Relaxed structures: PbTiO3

In PbTiO3, every Ti atom was replaced by Zr, Sn or Hf. Each began in the structure of PbTiO3, and the atoms and the lattice relaxed within its symmetry.

PbTiO3 (P4mm), relaxed in MS2 (VASP) (doubtful: it relaxed to a cell whose proportions differ from the given one's by over 8%):
{"group": "P4mm", "cell": {"a": 3.913, "c": 4.001}, "sites": [["O", "1b", 0.5, 0.5, 0.0232], ["O", "2c", 0, 0.5, 0.5056], ["Pb", "1a", 0, 0, 0.0964], ["Ti", "1b", 0.5, 0.5, 0.5595]]}

PbSnO3 (P4mm), unstable to distortion according to a learned potential, relaxed in LDA (our DFT code):
{"group": "P4mm", "cell": {"a": 4.036, "c": 4.092}, "sites": [["O", "1b", 0.5, 0.5, 0.039], ["O", "2c", 0, 0.5, 0.4918], ["Pb", "1a", 0, 0, 0.1141], ["Sn", "1b", 0.5, 0.5, 0.5534]]}

PbSnO3 (P4mm), unstable to distortion according to a learned potential, relaxed in MS2 (VASP):
{"group": "P4mm", "cell": {"a": 4.065, "c": 4.118}, "sites": [["O", "1b", 0.5, 0.5, 0.0377], ["O", "2c", 0, 0.5, 0.4914], ["Pb", "1a", 0, 0, 0.118], ["Sn", "1b", 0.5, 0.5, 0.5518]]}

PbHfO3 (P4mm), unstable to distortion according to a learned potential, relaxed in r2SCAN (our DFT code) (doubtful):
{"group": "P4mm", "cell": {"a": 4.119, "c": 4.212}, "sites": [["Hf", "1b", 0.5, 0.5, 0.5561], ["O", "1b", 0.5, 0.5, 0.0265], ["O", "2c", 0, 0.5, 0.4905], ["Pb", "1a", 0, 0, 0.1265]]}

PbHfO3 (P4mm), unstable to distortion according to a learned potential, relaxed in LDA (our DFT code):
{"group": "P4mm", "cell": {"a": 4.065, "c": 4.165}, "sites": [["Hf", "1b", 0.5, 0.5, 0.558], ["O", "1b", 0.5, 0.5, 0.03], ["O", "2c", 0, 0.5, 0.4889], ["Pb", "1a", 0, 0, 0.1244]]}

PbHfO3 (P4mm), unstable to distortion according to a learned potential, relaxed in MS2 (VASP):
{"group": "P4mm", "cell": {"a": 4.086, "c": 4.186}, "sites": [["Hf", "1b", 0.5, 0.5, 0.5571], ["O", "1b", 0.5, 0.5, 0.0277], ["O", "2c", 0, 0.5, 0.4897], ["Pb", "1a", 0, 0, 0.126]]}

PbHfO3 (P4mm), held on the lattice of PbTiO3, relaxed in r2SCAN (our DFT code) (doubtful):
{"group": "P4mm", "cell": {"a": 3.842, "c": 4.485}, "sites": [["Hf", "1b", 0.5, 0.5, 0.5943], ["O", "1b", 0.5, 0.5, 0.0257], ["O", "2c", 0, 0.5, 0.4729], ["Pb", "1a", 0, 0, 0.1244]]}

PbHfO3 (P4mm), held on the lattice of PbTiO3, relaxed in LDA (our DFT code) (doubtful: it relaxed to a cell whose proportions differ from the given one's by over 8%):
{"group": "P4mm", "cell": {"a": 3.854, "c": 4.055}, "sites": [["Hf", "1b", 0.5, 0.5, 0.5784], ["O", "1b", 0.5, 0.5, 0.0493], ["O", "2c", 0, 0.5, 0.4805], ["Pb", "1a", 0, 0, 0.1015]]}

PbHfO3 (P4mm), held on the lattice of PbTiO3, relaxed in MS2 (VASP) (doubtful: it relaxed to a cell whose proportions differ from the given one's by over 8%):
{"group": "P4mm", "cell": {"a": 3.913, "c": 4.001}, "sites": [["Hf", "1b", 0.5, 0.5, 0.5675], ["O", "1b", 0.5, 0.5, 0.0456], ["O", "2c", 0, 0.5, 0.4886], ["Pb", "1a", 0, 0, 0.0999]]}
